Relaxed structures: NbMoSSe3

In NbMoSSe3, one Se atom in 12 (site 1 of 3) was replaced by As, Br or I. All runs used one cell of 24 atoms, in which the atoms and the lattice relaxed.

As substituting for Se (site 1 of 3) in NbMoSSe3 (P3m1), 1 in 12, relaxed in PBE+D3(BJ) (VASP):
{"group": "P3m1", "cell": {"a": 6.646, "c": 12.294}, "sites": [["As", "1a", 0, 0, 0.89], ["Mo", "1c", "2/3", "1/3", 0.7533], ["Mo", "3d", 0.1664, 0.3329, 0.7533], ["Nb", "1a", 0, 0, 0.2431], ["Nb", "3d", 0.002, 0.501, 0.2404], ["S", "1c", "2/3", "1/3", 0.1167], ["S", "3d", 0.165, 0.33, 0.1161], ["Se", "1a", 0, 0, 0.6194], ["Se", "1c", "2/3", "1/3", 0.381], ["Se", "3d", 0, 0.5, 0.8877], ["Se", "3d", 0.1671, 0.3343, 0.3827], ["Se", "3d", 0.5005, 0.001, 0.6186]]}

Br substituting for Se (site 1 of 3) in NbMoSSe3 (P3m1), 1 in 12, relaxed in PBE+D3(BJ) (VASP):
{"group": "P3m1", "cell": {"a": 6.638, "c": 12.343}, "sites": [["Br", "1a", 0, 0, 0.8928], ["Mo", "1c", "2/3", "1/3", 0.7519], ["Mo", "3d", 0.1677, 0.3354, 0.7535], ["Nb", "1a", 0, 0, 0.2409], ["Nb", "3d", 0.5009, 0.0017, 0.2415], ["S", "1c", "2/3", "1/3", 0.1163], ["S", "3d", 0.1672, 0.3344, 0.1171], ["Se", "1a", 0, 0, 0.6191], ["Se", "1c", "2/3", "1/3", 0.3825], ["Se", "3d", 0.0028, 0.5014, 0.6173], ["Se", "3d", 0.1666, 0.3332, 0.3813], ["Se", "3d", 0.5005, 0.0009, 0.8881]]}

I substituting for Se (site 1 of 3) in NbMoSSe3 (P3m1), 1 in 12, relaxed in PBE+D3(BJ) (VASP):
{"group": "P3m1", "cell": {"a": 6.661, "c": 12.438}, "sites": [["I", "1a", 0, 0, 0.9041], ["Mo", "1c", "2/3", "1/3", 0.75], ["Mo", "3d", 0.1689, 0.3377, 0.7509], ["Nb", "1a", 0, 0, 0.2424], ["Nb", "3d", 0.5022, 0.0044, 0.2425], ["S", "1c", "2/3", "1/3", 0.1175], ["S", "3d", 0.1675, 0.3351, 0.1199], ["Se", "1a", 0, 0, 0.6194], ["Se", "1c", "2/3", "1/3", 0.3828], ["Se", "3d", 0.0011, 0.5006, 0.616], ["Se", "3d", 0.1668, 0.3336, 0.3807], ["Se", "3d", 0.5004, 0.0008, 0.8845]]}
